Relaxed structures: PbSb2O6

Hydrostatic pressure was applied to PbSb2O6. The atoms and the lattice relaxed at each pressure.

PbSb2O6 (P-31m), at 1.5 GPa, relaxed in PBE (VASP):
{"group": "P-31m", "cell": {"a": 5.368, "c": 5.405}, "sites": [["O", "6k", 0, 0.3792, 0.2923], ["Pb", "1a", 0, 0, 0], ["Sb", "2d", "1/3", "2/3", 0.5]]}

PbSb2O6 (P-31m), at 3 GPa, relaxed in PBE (VASP):
{"group": "P-31m", "cell": {"a": 5.356, "c": 5.343}, "sites": [["O", "6k", 0, 0.3794, 0.29], ["Pb", "1a", 0, 0, 0], ["Sb", "2d", "1/3", "2/3", 0.5]]}

PbSb2O6 (P-31m), at 4.5 GPa, relaxed in PBE (VASP):
{"group": "P-31m", "cell": {"a": 5.345, "c": 5.284}, "sites": [["O", "6k", 0, 0.3798, 0.2878], ["Pb", "1a", 0, 0, 0], ["Sb", "2d", "1/3", "2/3", 0.5]]}

PbSb2O6 (P-31m), at 6 GPa, relaxed in PBE (VASP):
{"group": "P-31m", "cell": {"a": 5.335, "c": 5.229}, "sites": [["O", "6k", 0, 0.3801, 0.2857], ["Pb", "1a", 0, 0, 0], ["Sb", "2d", "1/3", "2/3", 0.5]]}
